Relaxed structures: InGa3Se2S2

Biaxial strain was applied to InGa3Se2S2 in the (0001) plane. Positive strain is tensile. The atoms and the rest of the lattice relaxed, so that the only stress is the imposed one.

InGa3Se2S2 (P3m1), -0.75% biaxial strain in the (0001) plane, relaxed in PBE+D3(BJ) (GPAW):
{"group": "P3m1", "cell": {"a": 3.727, "c": 15.97}, "sites": [["Ga", "1a", 0, 0, 0.3296], ["Ga", "1c", "2/3", "1/3", 0.6791], ["Ga", "1c", "2/3", "1/3", 0.8328], ["In", "1a", 0, 0, 0.1658], ["S", "1a", 0, 0, 0.8976], ["S", "1c", "2/3", "1/3", 0.0863], ["Se", "1a", 0, 0, 0.6032], ["Se", "1c", "2/3", "1/3", 0.4056]]}

InGa3Se2S2 (P3m1), -1.5% biaxial strain in the (0001) plane, relaxed in PBE+D3(BJ) (GPAW):
{"group": "P3m1", "cell": {"a": 3.699, "c": 16.036}, "sites": [["Ga", "1a", 0, 0, 0.3293], ["Ga", "1c", "2/3", "1/3", 0.6793], ["Ga", "1c", "2/3", "1/3", 0.8323], ["In", "1a", 0, 0, 0.1663], ["S", "1a", 0, 0, 0.8978], ["S", "1c", "2/3", "1/3", 0.0861], ["Se", "1a", 0, 0, 0.6029], ["Se", "1c", "2/3", "1/3", 0.4058]]}

InGa3Se2S2 (P3m1), -2.25% biaxial strain in the (0001) plane, relaxed in PBE+D3(BJ) (GPAW):
{"group": "P3m1", "cell": {"a": 3.671, "c": 16.099}, "sites": [["Ga", "1a", 0, 0, 0.3291], ["Ga", "1c", "2/3", "1/3", 0.6796], ["Ga", "1c", "2/3", "1/3", 0.8319], ["In", "1a", 0, 0, 0.1668], ["S", "1a", 0, 0, 0.8981], ["S", "1c", "2/3", "1/3", 0.0859], ["Se", "1a", 0, 0, 0.6026], ["Se", "1c", "2/3", "1/3", 0.4061]]}

InGa3Se2S2 (P3m1), -2.25% biaxial strain in the (0001) plane, other dimensions held, relaxed in PBE+D3(BJ) (GPAW):
{"group": "P3m1", "cell": {"a": 3.671, "c": 15.902}, "sites": [["Ga", "1a", 0, 0, 0.3298], ["Ga", "1c", "2/3", "1/3", 0.679], ["Ga", "1c", "2/3", "1/3", 0.8328], ["In", "1a", 0, 0, 0.166], ["S", "1a", 0, 0, 0.8995], ["S", "1c", "2/3", "1/3", 0.0842], ["Se", "1a", 0, 0, 0.6012], ["Se", "1c", "2/3", "1/3", 0.4075]]}
